Computed properties of Mg2Sn2P3Sb (C2)

Mg2Sn2P3Sb was derived from Zn2Sn2P3Sb (C2) by replacing Zn by Mg.

VASP relaxed the cell in r2SCAN, with PBE PAW potentials (Mg, P, Sn_d, Sb), a 500 eV cutoff, Gaussian smearing of 0.1 eV. That geometry also served for the hybrid HSE06 (VASP). A copy was also relaxed with PBEsol (VASP).

Computing times, on virtual CPUs of a shared AMD EPYC server
Method | k-points | One run
r2SCAN (VASP) | 8×8×8 | not given
r2SCAN (GPAW) | 8×8×8 | 13 min on 8 CPUs
PBEsol (VASP) | 8×8×8 | not given
HSE06 (VASP) | 4×4×4 | not given
One run is the wall time to compute the 8-atom cell from scratch, at fixed geometry with those k-points, plus any analysis of its bands, orbitals and charges, which differs between methods.

Spin-orbit coupling is left out of the properties listed below, though the crystal holds Sb. The formation energy's elemental references include orthorhombic P.

Property | Method and value
Band gap (eV) | r2SCAN gives 1.22, HSE06 gives 1.51, PBEsol gives 0.78
Formation energy (eV/atom) | r2SCAN gives −0.336, PBEsol gives −0.224
Volume per atom (Å³) | r2SCAN gives 27.07, PBEsol gives 26.85
Harmonic-mean electron mass (m_e) | r2SCAN gives 0.154, PBEsol gives 0.108
Harmonic-mean hole mass (m_e) | r2SCAN gives 0.25, PBEsol gives 0.19

In r2SCAN the gap is direct; the valence edge is mainly P p and Sb p; the conduction edge is mainly P s and Sn s.

At 0 K, the machine-learned potential MACE-MPA-0 finds no imaginary vibration in a supercell of 64 atoms.

data_Mg2Sn2P3Sb
_symmetry_space_group_name_H-M 'C2'
_symmetry_Int_Tables_number 5
_cell_length_a 13.216
_cell_length_b 6.015
_cell_length_c 6.102
_cell_angle_alpha 90
_cell_angle_beta 116.76
_cell_angle_gamma 90
loop_
_atom_site_label
_atom_site_fract_x
_atom_site_fract_y
_atom_site_fract_z
P1 0 0.7728 0.5
P2 0.2503 0.2739 0.7403
Mg1 0.3627 0.4984 0.1364
Sn1 0.3719 0.034 0.6095
Sb1 0 0.2565 0

Mg has 3 P at 2.54 to 2.58 and 1 Sb at 2.78 Å; Sn has 3 P at 2.53 to 2.55 and 1 Sb at 2.77 Å.